PrVSi3 (P63/mmc)

The starting structure is that of LaCrGe3 (P63/mmc), with La replaced by Pr, Cr replaced by V, and Ge replaced by Si.

Method
VASP relaxed the atoms and the lattice in PBE, with PBE PAW potentials (Si, V_pv, Pr_3), a 520 eV cutoff, Gaussian smearing of 0.1 eV and 5×5×5 k-points along the computed cell's own vectors. The spins are collinear and spin–orbit coupling is left out, so no moment has an orbital part. An atom's moment is the part within a sphere round it, so the atoms' moments needn't add up to the cell's.

Computing times, on virtual CPUs of a shared server
Method | k-points | Work | Runs | Total CPU time
PBE (VASP) | 5×5×5 | 1 cell of 10 atoms, relaxed | 6 | 2.1 h
A total includes any relaxation, mostly from another method's geometry, and further runs for band edges, spin states, other properties or references, whose cells and meshes can differ.

The 4f electrons of Pr are frozen in the core, as in Pr³⁺, so no computed moment includes theirs. By Hund's rules the free ion has 3.2 μB, from spin and orbit together, and a crystal's field can lower that. The PBE formation energy is against the pure elements, each relaxed by the same method, and has no fitted corrections. In a test on known compounds, such values lay typically 0.05 eV per atom from measured enthalpies, and over 0.18 in one case of ten. It doesn't show whether the crystal is stable against other compounds.

Structure
The crystal is hexagonal (P63/mmc). Its 10-atom cell in POSCAR format:
PrVSi3
1.0
6.0719 0 0
-3.036 5.2584 0
0 0 5.5671
Si V Pr
6 2 2
Direct
0.8015 0.603 0.75
0.397 0.1985 0.75
0.8015 0.1985 0.75
0.1985 0.397 0.25
0.603 0.8015 0.25
0.1985 0.8015 0.25
0 0 0
0 0 0.5
0.6667 0.3333 0.25
0.3333 0.6667 0.75

Spin moments in μB, without the 4f electrons of Pr, in the same order of atoms:
PBE: 0.00 0.00 0.00 0.00 0.00 0.00 0.00 0.00 0.00 0.00

Results
Net spin moment of the 10-atom cell, without the 4f electrons of Pr: PBE gives 0.00 μB
Formation energy: PBE gives −0.539 eV/atom
Volume: PBE gives 17.78 Å³ per atom

In PBE the state given has no atom with a moment of 0.1 μB or more, and no gap or one of under 0.1 eV. Its spins started with sizes of 2.5 μB on V. The crystal was first relaxed from a start with parallel spins, and two other patterns of signs were then tried at that geometry. Both ended with much the same moments as the first. An order that wasn't tried may lie lower. The relaxation kept the symmetry of the atoms and their starting spins. Any distortions of under 0.02 Å were then averaged out.